Magnetic moments of Mg8Ni4C (Fd-3m)

The starting structure is that of Mg8Rh4B (Fd-3m), with Rh replaced by Ni, and B replaced by C.

Method
VASP relaxed the atoms and the lattice in PBE, with PBE PAW potentials (C, Mg, Ni_pv), a 520 eV cutoff, Gaussian smearing of 0.1 eV and 4×4×4 k-points along the computed cell's own vectors. The spins are collinear and spin–orbit coupling is left out, so no moment has an orbital part. An atom's moment is the part within a sphere round it, so the atoms' moments needn't add up to the cell's.

Computing times, on virtual CPUs of a shared Intel Xeon server
Method | k-points | Work | Runs | Total CPU time
PBE (VASP) | 4×4×4 | 1 cell of 26 atoms, relaxed | 4 | 84 min
A total includes any relaxation, mostly from another method's geometry, and further runs for band edges, spin states, other properties or references, whose cells and meshes can differ.

The PBE formation energy is against the pure elements, each relaxed by the same method, and has no fitted corrections. In a test on known compounds, such values lay typically 0.05 eV per atom from measured enthalpies, and over 0.18 in one case of ten. It doesn't show whether the crystal is stable against other compounds.

Structure
The crystal is cubic, Fd-3m (No. 227, origin choice 1), with a = 11.880 Å. These and the sites are of the conventional cell, and the computed one has 26 atoms.

Element | Site | Position | Spin moment in PBE (μB)
C | 8b | 0, 0, 1/2 | 0.00
Mg | 48f | 0, 0, 0.1929 | 0.00
Mg | 16d | 0.1250, 0.1250, 0.6250 | 0.00
Ni | 32e | 0.0901, 0.0901, 0.4099 | 0.00

Results
Property | Method and value
Net spin moment of the 26-atom cell | PBE gives 0.00 μB
Formation energy | PBE gives −0.142 eV/atom
Volume | PBE gives 16.12 Å³ per atom

In PBE the state given has no atom with a moment of 0.1 μB or more, and no gap or one of under 0.1 eV. Its spins started with sizes of 1.5 μB on Ni. The crystal was first relaxed from a start with parallel spins, and two other patterns of signs were then tried at that geometry. Both ended with much the same moments as the first. An order that wasn't tried may lie lower. The relaxation kept the symmetry of the atoms and their starting spins. Any distortions of under 0.02 Å were then averaged out.